Relaxed structures: SrLaGaO4

One point defect at a time was put into SrLaGaO4: O vacancy (next to 2 Ga); Ga vacancy; Sr-on-La antisite. The perfect cell has 35 atoms. Its lattice was held, and the atoms relaxed.

A neutral O vacancy (next to 2 Ga) in SrLaGaO4 (I4mm), 35-atom cell, relaxed in PBEsol (Quantum ESPRESSO):
34
Lattice="-7.681 3.8405 0 3.8405 7.681 0 5.7607 1.9202 -6.2401" pbc="T T T"
Ga -1.92 5.761 -6.151
Ga 1.94 5.757 -6.181
Ga 5.982 5.762 -6.153
Ga 1.699 9.6 -6.153
Ga 5.741 9.604 -6.181
Sr -0.016 3.802 -4.486
Sr 3.856 3.879 -4.486
Sr 3.84 7.681 -4.497
Sr 0.002 7.625 -4.43
Sr -0.002 11.577 -4.43
O 1.946 5.776 -4.154
O 5.735 9.586 -4.154
O 5.805 5.745 -4.098
O -1.92 5.761 -4.103
O 1.876 9.617 -4.098
O 0.139 3.829 -2.08
O -3.98 7.692 -2.08
O 3.84 7.681 -2.082
O -3.824 3.879 -2.045
O -0.017 7.643 -2.045
La 1.92 1.904 -1.802
La 1.92 5.777 -1.802
La -1.92 5.761 -1.723
La -1.95 9.584 -1.747
La 1.95 9.618 -1.747
O 0.06 1.918 -0.06
O -5.765 3.79 -0.064
O -1.85 3.848 -0.087
O -3.882 5.76 -0.056
O 0.042 5.762 -0.056
O -1.99 7.673 -0.087
O 1.924 7.732 -0.064
O -3.9 9.603 -0.06
O 0 9.601 -0.086

A neutral Ga vacancy in SrLaGaO4 (I4mm), 35-atom cell, spin-polarized, relaxed in PBEsol (Quantum ESPRESSO):
{"group": "I4", "cell": {"a": 8.588, "c": 12.48}, "sites": [["Ga", "8c", 0.0988, 0.6994, 0.0914], ["La", "2a", 0, 0, 0.2367], ["La", "8c", 0.0965, 0.7098, 0.7401], ["O", "2a", 0, 0, 0.4126], ["O", "2a", 0, 0, 0.7793], ["O", "4b", 0, 0.5, 0.1057], ["O", "8c", 0.0997, 0.2031, 0.6088], ["O", "8c", 0.0999, 0.2019, 0.1042], ["O", "8c", 0.1042, 0.7001, 0.9308], ["O", "8c", 0.1048, 0.7017, 0.2654], ["Sr", "2a", 0, 0, 0.9628], ["Sr", "8c", 0.0947, 0.7146, 0.4601]]}

A neutral Sr-on-La antisite in SrLaGaO4 (I4mm), 35-atom cell, spin-polarized, relaxed in PBEsol (Quantum ESPRESSO):
{"group": "I4", "cell": {"a": 8.588, "c": 12.48}, "sites": [["Ga", "2a", 0, 0, 0.593], ["Ga", "8c", 0.0995, 0.701, 0.0947], ["La", "8c", 0.0974, 0.6984, 0.742], ["O", "2a", 0, 0, 0.4355], ["O", "2a", 0, 0, 0.7662], ["O", "4b", 0, 0.5, 0.0982], ["O", "8c", 0.0984, 0.6822, 0.2649], ["O", "8c", 0.0996, 0.2003, 0.6059], ["O", "8c", 0.102, 0.2032, 0.106], ["O", "8c", 0.1034, 0.7031, 0.9308], ["Sr", "2a", 0, 0, 0.242], ["Sr", "2a", 0, 0, 0.9599], ["Sr", "8c", 0.0994, 0.7013, 0.4574]]}
